LuNbS4 (P-6m2)

LuNbS4 was modelled from ScNbS4 (P-6m2; itself made from WS2 by substitution) by replacing Sc by Lu.

How was it computed?
VASP relaxed the cell in PBE+D3(BJ), with PBE PAW potentials (S, Nb_sv, Lu_3), a 450 eV cutoff, Gaussian smearing of 0.1 eV.

Computing times, on virtual CPUs of a shared server
Method | k-points | One run
PBE+D3(BJ) (VASP) | 12×12×4 | 2 min on 1 CPU
r2SCAN+rVV10 (VASP) | 12×12×4 | 7.6 min on 1 CPU
One run is the wall time to compute the 6-atom cell from scratch, at fixed geometry with those k-points, plus any analysis of its bands, orbitals and charges, which differs between methods.

The density of states is a broadened average over interpolated bands, and can be 20% or more from the value at the Fermi level itself. The formation energy's elemental references include the S8 molecule.

What does the calculation predict?
Method | Formation energy (eV/atom) | Volume per atom (Å³) | Density of states at E_F (states/eV per atom)
PBE+D3(BJ) | −1.150 | 20.06 | 0.62

It has no band gap in PBE+D3(BJ), and the states at the Fermi level are mainly S p and Nb d.

Where are the atoms?
The crystal is hexagonal, P-6m2 (No. 187), with a = 3.582 Å, c = 10.837 Å. Its sites are S 2i (2/3, 1/3, 0.3664), 2g (0, 0, 0.1417); Lu 1e (2/3, 1/3, 0); Nb 1b (0, 0, 1/2).